Relaxed structures: W2NbCrN4

Biaxial strain was applied to W2NbCrN4 in the (0001) plane. Positive strain is tensile. Indices refer to the conventional cell of the ordered crystal (P3m1). The atoms and the rest of the lattice relaxed, so that the only stress is the imposed one.

W2NbCrN4 (P3m1), relaxed in r2SCAN+rVV10:
{"group": "P3m1", "cell": {"a": 2.834, "c": 22.423}, "sites": [["Cr", "1a", 0, 0, 0.3777], ["Cr", "1a", 0, 0, 0.7465], ["N", "1b", "1/3", "2/3", 0.064], ["N", "1b", "1/3", "2/3", 0.1934], ["N", "1b", "1/3", "2/3", 0.5675], ["N", "1b", "1/3", "2/3", 0.6891], ["N", "1c", "2/3", "1/3", 0.3226], ["N", "1c", "2/3", "1/3", 0.435], ["N", "1c", "2/3", "1/3", 0.8049], ["N", "1c", "2/3", "1/3", 0.925], ["Nb", "1a", 0, 0, 0.1278], ["Nb", "1a", 0, 0, 0.9971], ["W", "1a", 0, 0, 0.2574], ["W", "1a", 0, 0, 0.4982], ["W", "1a", 0, 0, 0.6283], ["W", "1a", 0, 0, 0.8654]]}

W2NbCrN4 (P3m1), +2% biaxial strain in the (0001) plane, relaxed in r2SCAN+rVV10:
{"group": "P3m1", "cell": {"a": 2.89, "c": 22.195}, "sites": [["Cr", "1a", 0, 0, 0.3778], ["Cr", "1a", 0, 0, 0.7465], ["N", "1b", "1/3", "2/3", 0.0642], ["N", "1b", "1/3", "2/3", 0.1935], ["N", "1b", "1/3", "2/3", 0.5673], ["N", "1b", "1/3", "2/3", 0.6887], ["N", "1c", "2/3", "1/3", 0.3219], ["N", "1c", "2/3", "1/3", 0.4358], ["N", "1c", "2/3", "1/3", 0.8048], ["N", "1c", "2/3", "1/3", 0.9251], ["Nb", "1a", 0, 0, 0.1281], ["Nb", "1a", 0, 0, 0.997], ["W", "1a", 0, 0, 0.2577], ["W", "1a", 0, 0, 0.4981], ["W", "1a", 0, 0, 0.6282], ["W", "1a", 0, 0, 0.8652]]}
